Relaxed structures from a DFT study of Ir on Hf's site in HfO2 (Pca21)

They can include metastable forms and reference structures, such as a clean host or a free molecule. Learned potentials proposed many of the starting structures, and made any amorphous part.

A periodic cell (Hf31IrO64, charge -1), relaxed in r2SCAN:
96
Lattice="10.4923 0 0 5.2462 -10.0601 0 5.2462 0 -10.1175" pbc="T T T"
Hf 18.586 -6.258 -10.1
Hf 13.294 -6.169 -10.116
Ir 10.953 -8.817 -9.868
O 14.536 -9.874 -8.88
O 19.846 -9.861 -8.912
O 17.163 -5.231 -8.857
O 11.929 -0.172 -8.861
O 11.9 -5.225 -8.84
O 9.283 -4.813 -8.84
O 14.53 -4.829 -8.846
O 6.689 -0.23 -8.81
O 16.444 -7.888 -8.3
O 8.563 -7.166 -8.267
O 13.812 -7.197 -8.313
O 5.952 -2.864 -8.311
O 11.212 -2.848 -8.325
O 8.573 -2.167 -8.32
O 13.823 -2.157 -8.275
O 11.135 -7.894 -8.034
Hf 12.947 -8.868 -7.564
Hf 18.221 -8.88 -7.609
Hf 15.574 -6.2 -7.587
Hf 7.688 -3.852 -7.592
Hf 12.943 -3.85 -7.568
Hf 5.075 -1.165 -7.603
Hf 10.324 -1.168 -7.607
Hf 10.296 -6.148 -7.537
O 14.334 -9.874 -6.356
O 9.083 -9.87 -6.347
O 6.443 -5.219 -6.321
O 11.693 -5.196 -6.303
O 9.055 -4.834 -6.306
O 14.319 -4.843 -6.313
O 6.461 -0.196 -6.316
O 11.711 -0.194 -6.344
O 7.181 -7.896 -5.789
O 15.038 -7.207 -5.792
O 7.155 -2.858 -5.787
O 12.406 -2.851 -5.774
O 4.539 -2.171 -5.77
O 9.79 -2.174 -5.815
O 12.444 -7.903 -5.718
O 9.788 -7.171 -5.712
Hf 10.668 -8.878 -5.065
Hf 15.917 -8.897 -5.083
Hf 8.043 -1.173 -5.071
Hf 13.29 -1.169 -5.064
Hf 8.031 -6.214 -5.031
Hf 13.304 -6.204 -5.026
Hf 5.415 -3.855 -5.041
Hf 10.658 -3.832 -5.021
O 9.275 -9.868 -3.816
O 14.533 -9.868 -3.847
O 6.673 -5.205 -3.789
O 11.918 -5.217 -3.79
O 9.294 -4.857 -3.788
O 14.546 -4.86 -3.776
O 6.654 -0.205 -3.796
O 11.898 -0.202 -3.808
O 5.956 -7.878 -3.302
O 3.32 -2.18 -3.258
O 8.589 -2.215 -3.323
O 11.173 -7.895 -3.247
O 8.553 -7.199 -3.214
O 13.823 -7.206 -3.223
O 5.948 -2.853 -3.245
O 11.194 -2.862 -3.233
Hf 7.654 -8.896 -2.528
Hf 12.929 -8.905 -2.53
Hf 5.088 -6.259 -2.469
Hf 10.324 -6.21 -2.527
Hf 12.946 -3.868 -2.518
Hf 7.702 -3.849 -2.534
Hf 5.059 -1.166 -2.538
Hf 10.289 -1.142 -2.497
O 8.868 -0.026 -1.423
O 9.026 -9.888 -1.286
O 6.468 -5.2 -1.26
O 11.708 -5.223 -1.273
O 3.836 -4.875 -1.25
O 9.083 -4.835 -1.267
O 6.348 -0.166 -1.259
O 1.143 -0.137 -1.278
O 12.423 -7.904 -0.71
O 7.235 -7.85 -0.736
O 4.611 -7.231 -0.673
O 9.806 -7.18 -0.71
O 1.918 -2.854 -0.73
O 7.154 -2.846 -0.736
O 4.52 -2.19 -0.732
O 9.787 -2.215 -0.714
Hf 10.649 -8.871 0.001
Hf 5.415 -3.856 -0.004
Hf 10.678 -3.872 -0.004
Hf 2.784 -1.169 -0.018
Hf 8.045 -1.171 -0.002

A periodic cell (Hf31IrO64, charge +1), relaxed in r2SCAN:
96
Lattice="10.4923 0 0 5.2462 -10.0601 0 5.2462 0 -10.1175" pbc="T T T"
Ir 10.701 -8.925 -10.067
Hf 15.907 -8.89 -10.111
Hf 13.267 -6.199 -10.099
Hf 18.519 -6.229 -10.081
Hf 10.665 -3.861 -10.102
Hf 15.898 -3.858 -10.112
Hf 8.066 -1.201 -10.102
Hf 13.291 -1.168 -10.105
O 19.787 -9.833 -8.875
O 6.605 -0.177 -8.888
O 14.523 -9.875 -8.845
O 11.893 -5.214 -8.838
O 17.139 -5.211 -8.848
O 9.272 -4.826 -8.836
O 14.511 -4.841 -8.85
O 11.911 -0.176 -8.84
O 11.174 -7.892 -8.447
O 16.428 -7.873 -8.319
O 8.556 -7.179 -8.27
O 13.794 -7.207 -8.307
O 5.94 -2.853 -8.306
O 11.183 -2.851 -8.299
O 8.551 -2.151 -8.294
O 13.805 -2.142 -8.3
Hf 12.961 -8.899 -7.579
Hf 18.167 -8.862 -7.563
Hf 10.295 -6.173 -7.578
Hf 15.551 -6.196 -7.577
Hf 7.68 -3.855 -7.574
Hf 12.929 -3.845 -7.573
Hf 5.058 -1.183 -7.573
Hf 10.327 -1.171 -7.561
O 9.057 -9.882 -6.336
O 14.301 -9.871 -6.316
O 6.438 -5.212 -6.317
O 11.683 -5.203 -6.321
O 9.069 -4.845 -6.322
O 14.305 -4.843 -6.314
O 6.448 -0.184 -6.344
O 11.68 -0.176 -6.296
O 7.145 -7.879 -5.771
O 12.372 -7.859 -5.848
O 9.773 -7.211 -5.796
O 15.011 -7.214 -5.788
O 7.155 -2.858 -5.769
O 12.398 -2.846 -5.778
O 4.531 -2.174 -5.772
O 9.776 -2.169 -5.766
Hf 10.655 -8.886 -5.059
Hf 13.278 -6.203 -5.053
Hf 15.896 -8.876 -5.035
Hf 8.032 -6.2 -5.049
Hf 5.407 -3.858 -5.036
Hf 10.661 -3.852 -5.042
Hf 8.03 -1.178 -5.042
Hf 13.28 -1.175 -5.039
O 9.285 -9.871 -3.799
O 14.525 -9.882 -3.777
O 6.66 -5.219 -3.782
O 11.911 -5.216 -3.79
O 14.536 -4.856 -3.777
O 9.282 -4.842 -3.787
O 6.659 -0.172 -3.801
O 11.91 -0.202 -3.744
O 5.961 -7.881 -3.266
O 11.212 -7.874 -3.267
O 8.576 -7.204 -3.253
O 13.833 -7.215 -3.258
O 5.961 -2.851 -3.243
O 11.202 -2.86 -3.24
O 3.338 -2.186 -3.246
O 8.574 -2.162 -3.224
Hf 7.694 -8.869 -2.525
Hf 12.942 -8.866 -2.521
Hf 5.089 -6.223 -2.509
Hf 10.316 -6.2 -2.518
Hf 7.693 -3.857 -2.509
Hf 12.948 -3.872 -2.517
Hf 5.073 -1.173 -2.53
Hf 10.313 -1.185 -2.521
O 9.067 -9.895 -1.266
O 6.451 -5.216 -1.254
O 11.683 -5.213 -1.257
O 9.069 -4.849 -1.254
O 6.484 -0.196 -1.266
O 14.402 -9.808 -1.224
O 3.824 -4.908 -1.244
O 1.179 -0.134 -1.222
O 7.092 -7.892 -0.728
O 12.376 -7.878 -0.728
O 4.535 -7.269 -0.669
O 9.731 -7.233 -0.732
O 7.162 -2.859 -0.698
O 1.906 -2.842 -0.73
O 4.535 -2.191 -0.723
O 9.774 -2.165 -0.719

A periodic cell (Hf31IrO64, charge +1, atomic moments summing to 1.9 μB), relaxed in r2SCAN:
96
Lattice="10.4923 0 0 5.2462 -10.0601 0 5.2462 0 -10.1175" pbc="T T T"
Hf 15.893 -8.87 -10.1
Hf 18.479 -6.22 -10.057
Hf 13.315 -6.145 -10.085
Hf 10.666 -3.883 -10.113
Hf 8.071 -1.219 -10.1
Ir 10.9 -8.797 -9.928
O 19.873 -9.826 -8.978
O 14.563 -9.877 -8.85
O 6.704 -0.105 -8.874
O 11.901 -5.216 -8.825
O 17.15 -5.201 -8.84
O 9.273 -4.816 -8.838
O 14.528 -4.82 -8.84
O 11.948 -0.152 -8.843
O 16.452 -7.852 -8.315
O 8.569 -7.163 -8.278
O 13.822 -7.187 -8.296
O 5.972 -2.811 -8.335
O 11.208 -2.837 -8.344
O 8.575 -2.15 -8.306
O 13.821 -2.134 -8.288
O 11.159 -7.89 -8.166
Hf 18.199 -8.851 -7.585
Hf 15.564 -6.19 -7.558
Hf 7.687 -3.835 -7.568
Hf 12.934 -3.826 -7.56
Hf 5.062 -1.153 -7.606
Hf 10.35 -1.166 -7.579
Hf 13.006 -8.856 -7.524
Hf 10.29 -6.139 -7.53
O 9.08 -9.861 -6.364
O 14.344 -9.865 -6.33
O 6.44 -5.201 -6.313
O 11.687 -5.191 -6.293
O 9.058 -4.832 -6.307
O 14.307 -4.833 -6.309
O 6.471 -0.187 -6.349
O 11.707 -0.177 -6.312
O 7.162 -7.883 -5.782
O 12.417 -7.881 -5.757
O 15.025 -7.203 -5.773
O 7.145 -2.851 -5.785
O 12.39 -2.836 -5.782
O 4.532 -2.154 -5.798
O 9.782 -2.174 -5.809
O 9.777 -7.188 -5.75
Hf 10.658 -8.887 -5.07
Hf 5.401 -3.829 -5.055
Hf 8.04 -1.173 -5.069
Hf 13.28 -1.163 -5.064
Hf 15.91 -8.886 -5.046
Hf 8.031 -6.208 -5.037
Hf 13.282 -6.192 -5.029
Hf 10.649 -3.826 -5.013
O 9.262 -9.862 -3.812
O 14.516 -9.871 -3.836
O 6.636 -5.223 -3.785
O 11.909 -5.218 -3.773
O 9.275 -4.864 -3.787
O 14.529 -4.841 -3.784
O 6.635 -0.209 -3.807
O 11.895 -0.209 -3.765
O 5.953 -7.882 -3.254
O 11.162 -7.888 -3.267
O 3.315 -2.192 -3.277
O 8.576 -2.225 -3.322
O 8.54 -7.2 -3.22
O 13.831 -7.21 -3.222
O 5.938 -2.865 -3.246
O 11.188 -2.868 -3.223
Hf 5.087 -6.201 -2.568
Hf 7.675 -8.898 -2.54
Hf 12.906 -8.901 -2.542
Hf 10.31 -6.211 -2.523
Hf 7.69 -3.856 -2.537
Hf 12.932 -3.864 -2.513
Hf 5.043 -1.179 -2.541
Hf 10.245 -1.161 -2.504
O 8.832 -0.028 -1.423
O 8.987 -9.919 -1.271
O 9.069 -4.831 -1.26
O 6.445 -5.287 -1.241
O 11.681 -5.218 -1.245
O 3.829 -4.983 -1.242
O 6.321 -0.173 -1.249
O 1.049 -0.053 -1.243
O 12.42 -7.884 -0.725
O 9.762 -7.206 -0.722
O 7.141 -2.881 -0.747
O 1.906 -2.84 -0.741
O 4.507 -2.235 -0.746
O 9.764 -2.204 -0.722
O 7.219 -7.915 -0.632
O 4.614 -7.441 -0.625
Hf 10.655 -3.842 -0.004
Hf 8.003 -1.188 -0.014

A periodic cell (Hf31IrO64, charge +3, atomic moments summing to 1.8 μB), relaxed in r2SCAN:
96
Lattice="10.4923 0 0 5.2462 -10.0601 0 5.2462 0 -10.1175" pbc="T T T"
Ir 10.723 -8.918 -10.089
Hf 15.927 -8.893 -10.1
Hf 13.309 -6.173 -10.087
Hf 10.676 -3.889 -10.103
Hf 8.12 -1.235 -10.089
Hf 13.277 -1.199 -10.107
Hf 18.454 -6.181 -10.048
O 19.868 -9.831 -8.923
O 14.511 -4.841 -8.855
O 6.65 -0.135 -8.921
O 14.575 -9.888 -8.836
O 11.886 -5.241 -8.831
O 17.131 -5.191 -8.839
O 9.264 -4.826 -8.845
O 11.964 -0.152 -8.826
O 11.153 -7.932 -8.476
O 16.438 -7.848 -8.329
O 8.569 -7.18 -8.277
O 13.79 -7.215 -8.314
O 11.197 -2.853 -8.323
O 5.959 -2.833 -8.323
O 8.571 -2.143 -8.285
O 13.82 -2.132 -8.309
Hf 13.016 -8.912 -7.554
Hf 15.549 -6.19 -7.558
Hf 10.286 -6.145 -7.558
Hf 7.687 -3.837 -7.565
Hf 12.93 -3.841 -7.571
Hf 5.073 -1.199 -7.555
Hf 18.157 -8.831 -7.527
Hf 10.361 -1.181 -7.541
O 9.067 -9.876 -6.361
O 6.467 -0.181 -6.365
O 14.323 -9.871 -6.3
O 6.446 -5.207 -6.32
O 11.689 -5.197 -6.315
O 9.081 -4.842 -6.329
O 14.306 -4.842 -6.318
O 11.685 -0.162 -6.271
O 12.369 -7.853 -5.867
O 7.135 -7.871 -5.753
O 9.767 -7.214 -5.808
O 15.011 -7.213 -5.777
O 7.156 -2.854 -5.774
O 12.396 -2.832 -5.796
O 4.535 -2.165 -5.783
O 9.781 -2.171 -5.76
Hf 10.661 -8.887 -5.075
Hf 8.043 -6.194 -5.053
Hf 13.27 -6.197 -5.06
Hf 5.41 -3.844 -5.053
Hf 15.893 -8.871 -5.005
Hf 10.67 -3.849 -5.04
Hf 8.035 -1.18 -5.047
Hf 13.281 -1.173 -5.045
O 9.284 -9.863 -3.808
O 14.515 -9.887 -3.761
O 6.648 -5.227 -3.79
O 11.917 -5.218 -3.781
O 9.279 -4.844 -3.793
O 14.532 -4.838 -3.797
O 6.648 -0.181 -3.814
O 11.918 -0.209 -3.717
O 11.225 -7.87 -3.283
O 8.584 -7.201 -3.252
O 3.349 -2.191 -3.263
O 5.978 -7.886 -3.22
O 13.864 -7.215 -3.248
O 5.969 -2.865 -3.243
O 11.216 -2.87 -3.243
O 8.576 -2.173 -3.227
Hf 7.743 -8.878 -2.553
Hf 5.108 -6.171 -2.599
Hf 12.925 -8.86 -2.547
Hf 10.328 -6.195 -2.525
Hf 7.703 -3.865 -2.521
Hf 12.96 -3.871 -2.518
Hf 5.081 -1.183 -2.542
Hf 10.304 -1.216 -2.542
O 9.066 -9.914 -1.264
O 3.84 -4.985 -1.252
O 9.085 -4.843 -1.258
O 6.5 -0.199 -1.265
O 14.425 -9.793 -1.215
O 6.46 -5.29 -1.248
O 11.685 -5.207 -1.244
O 1.14 -0.125 -1.203
O 7.109 -7.962 -0.672
O 12.426 -7.863 -0.74
O 9.734 -7.247 -0.741
O 7.173 -2.895 -0.702
O 1.911 -2.832 -0.742
O 4.549 -2.225 -0.742
O 9.773 -2.153 -0.73
O 4.581 -7.387 -0.589
Hf 10.65 -3.841 -0.001

A periodic cell (Hf31IrO64, charge -3), relaxed in r2SCAN:
96
Lattice="10.4923 0 0 5.2462 -10.0601 0 5.2462 0 -10.1175" pbc="T T T"
Hf 13.276 -6.19 -10.103
Hf 18.538 -6.191 -10.096
Hf 10.64 -3.87 -10.114
Hf 15.911 -3.84 -10.086
Hf 8.033 -1.159 -10.078
Hf 13.292 -1.179 -10.071
O 14.533 -9.893 -8.881
O 11.841 -0.229 -8.888
O 19.658 -9.958 -8.823
O 11.884 -5.245 -8.839
O 17.129 -5.236 -8.825
O 14.517 -4.864 -8.846
O 9.256 -4.824 -8.837
O 6.727 -0.303 -8.741
O 16.435 -7.909 -8.343
O 8.554 -7.185 -8.3
O 13.805 -7.226 -8.335
O 5.932 -2.877 -8.283
O 11.195 -2.882 -8.295
O 8.599 -2.22 -8.271
O 13.831 -2.248 -8.311
O 11.189 -7.902 -7.857
Hf 18.232 -8.931 -7.682
Hf 12.874 -8.902 -7.593
Hf 15.556 -6.229 -7.6
Hf 7.679 -3.876 -7.555
Hf 12.926 -3.88 -7.57
Hf 10.306 -1.188 -7.607
Hf 5.089 -1.097 -7.645
Hf 10.269 -6.234 -7.52
O 14.332 -9.897 -6.367
O 11.733 -0.22 -6.375
O 9.098 -9.85 -6.323
O 6.397 -5.224 -6.296
O 11.68 -5.227 -6.284
O 9.015 -4.863 -6.272
O 14.305 -4.845 -6.32
O 6.453 -0.206 -6.274
O 17.687 -7.901 -5.934
O 15.005 -7.221 -5.849
O 12.412 -2.864 -5.764
O 7.162 -2.844 -5.77
O 4.535 -2.163 -5.776
O 9.795 -2.177 -5.768
O 12.485 -7.947 -5.592
O 9.762 -7.156 -5.65
Hf 15.949 -8.882 -5.151
Hf 10.672 -8.863 -5.07
Hf 8.04 -1.151 -5.067
Hf 13.309 -1.166 -5.075
Hf 7.948 -6.285 -4.971
Hf 13.304 -6.201 -5.031
Hf 10.652 -3.854 -5.018
Hf 5.417 -3.835 -5.032
O 14.537 -9.821 -3.851
O 11.883 -0.132 -3.853
O 9.285 -9.877 -3.814
O 11.933 -5.206 -3.764
O 6.726 -5.081 -3.785
O 14.567 -4.86 -3.786
O 9.314 -4.835 -3.753
O 6.664 -0.183 -3.782
O 6.154 -7.609 -3.662
O 3.322 -2.167 -3.253
O 8.587 -2.152 -3.275
O 11.187 -7.89 -3.205
O 8.604 -7.201 -3.194
O 13.847 -7.182 -3.231
O 5.948 -2.806 -3.231
O 11.208 -2.832 -3.235
Hf 12.946 -8.87 -2.55
Hf 7.634 -8.879 -2.516
Hf 5.103 -6.289 -2.483
Hf 10.323 -6.196 -2.508
Hf 7.717 -3.81 -2.506
Hf 12.948 -3.836 -2.497
Hf 5.067 -1.137 -2.519
Hf 10.319 -1.104 -2.514
O 14.19 -9.96 -1.32
O 9.094 -9.826 -1.277
O 6.459 -5.203 -1.265
O 3.835 -4.795 -1.258
O 1.383 -0.435 -1.303
O 6.43 -0.178 -1.277
O 11.694 -5.216 -1.246
O 9.074 -4.829 -1.247
Ir 5.418 -8.832 -0.975
O 7.184 -7.837 -0.769
O 12.418 -7.885 -0.718
O 9.789 -7.176 -0.695
O 4.504 -7.065 -0.689
O 7.148 -2.865 -0.697
O 4.543 -2.16 -0.71
O 9.786 -2.187 -0.731
O 1.946 -2.92 -0.649
Hf 10.648 -8.892 -0.025

A periodic cell (Hf31IrO64, charge -2, atomic moments summing to 0.9 μB), relaxed in r2SCAN:
96
Lattice="10.4923 0 0 5.2462 -10.0601 0 5.2462 0 -10.1175" pbc="T T T"
Hf 18.552 -6.22 -10.113
Hf 15.914 -3.873 -10.116
Ir 10.863 -8.634 -9.818
O 14.521 -9.879 -8.901
O 19.767 -9.796 -8.9
O 9.259 -4.806 -8.857
O 6.648 -0.176 -8.864
O 11.897 -0.186 -8.892
O 11.873 -5.249 -8.824
O 17.13 -5.229 -8.847
O 14.507 -4.834 -8.844
O 16.419 -7.896 -8.303
O 13.763 -7.201 -8.294
O 5.941 -2.852 -8.303
O 11.202 -2.862 -8.323
O 8.558 -2.157 -8.303
O 13.819 -2.144 -8.297
O 8.543 -7.144 -8.246
Hf 12.927 -8.901 -7.56
Hf 18.203 -8.887 -7.634
O 11.089 -8.02 -7.584
Hf 15.557 -6.2 -7.588
Hf 7.683 -3.851 -7.597
Hf 12.942 -3.853 -7.581
Hf 10.313 -1.171 -7.626
Hf 5.074 -1.12 -7.645
Hf 10.284 -6.193 -7.513
O 9.095 -9.861 -6.363
O 14.355 -9.883 -6.371
O 11.722 -0.194 -6.39
O 6.435 -5.22 -6.322
O 11.71 -5.221 -6.295
O 9.067 -4.84 -6.321
O 14.319 -4.836 -6.319
O 6.502 -0.269 -6.322
O 7.188 -7.897 -5.795
O 15.053 -7.189 -5.79
O 7.181 -2.89 -5.763
O 12.412 -2.857 -5.785
O 4.551 -2.169 -5.798
O 9.804 -2.178 -5.811
O 12.546 -7.978 -5.564
O 9.788 -7.109 -5.601
Hf 10.7 -8.852 -5.131
Hf 15.923 -8.901 -5.107
Hf 8.054 -1.183 -5.072
Hf 13.308 -1.165 -5.092
Hf 8.017 -6.213 -5.019
Hf 13.313 -6.202 -5.008
Hf 5.416 -3.846 -5.049
Hf 10.667 -3.848 -5.026
O 9.288 -9.867 -3.851
O 14.536 -9.866 -3.859
O 11.892 -0.177 -3.894
O 6.669 -5.201 -3.774
O 11.921 -5.213 -3.781
O 14.553 -4.857 -3.785
O 9.288 -4.842 -3.783
O 6.653 -0.206 -3.812
O 5.943 -7.892 -3.306
O 5.949 -2.845 -3.25
O 3.329 -2.178 -3.282
O 8.592 -2.207 -3.305
O 11.163 -7.909 -3.222
O 8.536 -7.19 -3.193
O 13.825 -7.183 -3.188
O 11.198 -2.86 -3.237
Hf 7.659 -8.937 -2.555
Hf 12.939 -8.903 -2.556
Hf 5.073 -1.143 -2.565
Hf 5.091 -6.25 -2.479
Hf 10.301 -6.227 -2.526
Hf 7.705 -3.841 -2.524
Hf 12.941 -3.85 -2.511
Hf 10.326 -1.134 -2.499
O 14.183 -10.042 -1.425
O 1.404 -0.404 -1.426
O 9.116 -9.831 -1.298
O 11.689 -5.238 -1.27
O 3.827 -4.845 -1.269
O 9.06 -4.845 -1.258
O 6.407 -0.184 -1.285
O 6.45 -5.187 -1.249
O 7.18 -7.851 -0.82
O 12.423 -7.907 -0.706
O 9.787 -7.176 -0.682
O 4.56 -7.138 -0.67
O 1.947 -2.93 -0.669
O 7.157 -2.839 -0.724
O 4.523 -2.174 -0.749
O 9.801 -2.2 -0.715
Hf 2.778 -1.149 -0.06
Hf 10.658 -8.885 -0.03
Hf 8 -6.216 -0.002
Hf 5.395 -3.852 -0.005
Hf 8.056 -1.144 -0.029

A periodic cell (Hf31IrO64, atomic moments summing to 1 μB), relaxed in r2SCAN:
96
Lattice="10.4923 0 0 5.2462 -10.0601 0 5.2462 0 -10.1175" pbc="T T T"
Hf 15.887 -8.875 -10.109
Hf 13.291 -6.164 -10.103
Hf 18.535 -6.244 -10.086
Hf 10.658 -3.861 -10.113
Hf 8.038 -1.189 -10.108
Ir 10.858 -8.819 -9.943
O 14.538 -9.874 -8.855
O 19.825 -9.846 -8.922
O 11.9 -5.213 -8.836
O 17.155 -5.218 -8.848
O 9.278 -4.817 -8.835
O 14.527 -4.827 -8.841
O 6.667 -0.155 -8.84
O 11.921 -0.168 -8.847
O 16.444 -7.872 -8.308
O 8.57 -7.174 -8.276
O 13.818 -7.199 -8.309
O 5.957 -2.839 -8.32
O 11.204 -2.844 -8.324
O 8.564 -2.154 -8.307
O 13.818 -2.146 -8.281
O 11.179 -7.876 -8.209
Hf 18.2 -8.871 -7.593
Hf 15.567 -6.194 -7.574
Hf 7.684 -3.848 -7.579
Hf 12.939 -3.84 -7.564
Hf 5.064 -1.16 -7.599
Hf 10.333 -1.171 -7.586
Hf 12.985 -8.875 -7.543
Hf 10.294 -6.144 -7.546
O 9.076 -9.869 -6.348
O 14.333 -9.875 -6.334
O 6.438 -5.21 -6.317
O 11.687 -5.195 -6.305
O 9.057 -4.838 -6.311
O 14.31 -4.841 -6.308
O 6.461 -0.187 -6.329
O 11.703 -0.187 -6.318
O 7.164 -7.887 -5.785
O 12.413 -7.884 -5.767
O 9.781 -7.192 -5.758
O 15.023 -7.212 -5.787
O 7.149 -2.857 -5.78
O 12.398 -2.846 -5.773
O 4.533 -2.166 -5.777
O 9.781 -2.175 -5.802
Hf 10.656 -8.886 -5.059
Hf 15.91 -8.891 -5.057
Hf 8.036 -1.177 -5.06
Hf 13.282 -1.168 -5.054
Hf 8.029 -6.209 -5.038
Hf 13.29 -6.201 -5.028
Hf 5.405 -3.848 -5.04
Hf 10.655 -3.833 -5.02
O 9.269 -9.868 -3.806
O 14.525 -9.873 -3.831
O 6.656 -5.216 -3.785
O 11.912 -5.215 -3.784
O 9.284 -4.859 -3.79
O 14.537 -4.857 -3.774
O 6.646 -0.201 -3.797
O 11.898 -0.204 -3.77
O 5.952 -7.877 -3.283
O 11.173 -7.885 -3.263
O 3.318 -2.189 -3.261
O 8.581 -2.211 -3.304
O 8.553 -7.203 -3.23
O 13.822 -7.212 -3.229
O 5.942 -2.855 -3.245
O 11.187 -2.865 -3.227
Hf 7.661 -8.884 -2.521
Hf 12.919 -8.902 -2.528
Hf 5.087 -6.235 -2.501
Hf 10.317 -6.208 -2.524
Hf 7.69 -3.854 -2.529
Hf 12.938 -3.867 -2.513
Hf 5.047 -1.173 -2.531
Hf 10.268 -1.157 -2.498
O 14.126 -10.056 -1.396
O 9.004 -9.9 -1.27
O 6.45 -5.213 -1.255
O 11.689 -5.218 -1.26
O 9.071 -4.836 -1.263
O 6.343 -0.169 -1.255
O 3.824 -4.913 -1.243
O 1.104 -0.097 -1.238
O 12.4 -7.891 -0.718
O 7.184 -7.847 -0.715
O 4.585 -7.297 -0.675
O 9.771 -7.2 -0.724
O 7.142 -2.852 -0.737
O 1.905 -2.843 -0.733
O 4.508 -2.202 -0.729
O 9.772 -2.204 -0.713
Hf 10.661 -3.86 0
Hf 8.018 -1.172 -0.003

A periodic cell (Hf31IrO64, charge +2, atomic moments summing to 2.8 μB), relaxed in r2SCAN:
96
Lattice="10.4923 0 0 5.2462 -10.0601 0 5.2462 0 -10.1175" pbc="T T T"
Hf 15.897 -8.864 -10.089
Hf 18.468 -6.22 -10.054
Hf 13.327 -6.13 -10.083
Hf 10.67 -3.897 -10.114
Hf 8.108 -1.257 -10.067
Ir 10.909 -8.815 -9.924
O 19.959 -9.832 -9.032
O 6.751 -0.096 -8.871
O 14.603 -9.892 -8.834
O 11.899 -5.216 -8.82
O 17.148 -5.204 -8.836
O 9.269 -4.811 -8.834
O 14.525 -4.815 -8.841
O 11.988 -0.129 -8.828
O 11.225 -2.828 -8.363
O 11.182 -7.853 -8.275
O 16.451 -7.833 -8.313
O 8.595 -7.18 -8.286
O 13.816 -7.192 -8.307
O 5.986 -2.811 -8.346
O 8.597 -2.16 -8.284
O 13.834 -2.122 -8.291
Hf 7.683 -3.839 -7.562
Hf 12.936 -3.816 -7.558
Hf 5.081 -1.18 -7.588
Hf 10.376 -1.176 -7.558
Hf 13.049 -8.867 -7.507
Hf 18.169 -8.817 -7.544
Hf 15.556 -6.178 -7.549
Hf 10.284 -6.101 -7.522
O 9.083 -9.855 -6.395
O 6.472 -0.17 -6.356
O 14.348 -9.873 -6.318
O 6.439 -5.2 -6.31
O 11.686 -5.177 -6.29
O 9.059 -4.827 -6.305
O 14.305 -4.83 -6.306
O 11.7 -0.162 -6.289
O 7.146 -7.871 -5.767
O 12.4 -7.867 -5.787
O 9.77 -7.196 -5.782
O 15.011 -7.212 -5.781
O 7.134 -2.845 -5.791
O 12.385 -2.819 -5.794
O 9.781 -2.174 -5.797
O 4.533 -2.15 -5.798
Hf 10.655 -8.882 -5.071
Hf 8.033 -1.177 -5.066
Hf 13.277 -1.156 -5.063
Hf 15.896 -8.882 -5.022
Hf 8.033 -6.201 -5.034
Hf 13.276 -6.19 -5.029
Hf 5.395 -3.83 -5.046
Hf 10.653 -3.82 -5.002
O 9.252 -9.854 -3.817
O 14.503 -9.874 -3.83
O 6.632 -5.227 -3.787
O 11.91 -5.217 -3.769
O 9.274 -4.87 -3.788
O 14.525 -4.843 -3.781
O 6.625 -0.213 -3.808
O 11.893 -0.213 -3.743
O 11.161 -7.883 -3.281
O 3.317 -2.197 -3.291
O 8.572 -2.235 -3.327
O 5.954 -7.884 -3.238
O 8.542 -7.206 -3.23
O 13.833 -7.22 -3.233
O 5.939 -2.866 -3.244
O 11.189 -2.872 -3.216
Hf 5.08 -6.201 -2.571
Hf 7.683 -8.893 -2.543
Hf 12.895 -8.902 -2.542
Hf 10.315 -6.211 -2.523
Hf 7.688 -3.867 -2.542
Hf 12.936 -3.863 -2.513
Hf 5.035 -1.182 -2.544
Hf 10.219 -1.175 -2.514
O 8.798 -0.049 -1.428
O 8.947 -9.939 -1.263
O 9.077 -4.827 -1.261
O 6.451 -5.302 -1.239
O 11.683 -5.218 -1.242
O 3.831 -4.998 -1.236
O 6.294 -0.174 -1.239
O 0.959 -0.007 -1.23
O 7.141 -2.894 -0.753
O 4.513 -2.253 -0.753
O 12.415 -7.878 -0.732
O 9.75 -7.215 -0.73
O 1.903 -2.831 -0.745
O 9.761 -2.2 -0.722
O 7.204 -7.915 -0.614
O 4.611 -7.471 -0.638
Hf 10.657 -3.842 -0.011
Hf 7.979 -1.212 -0.017
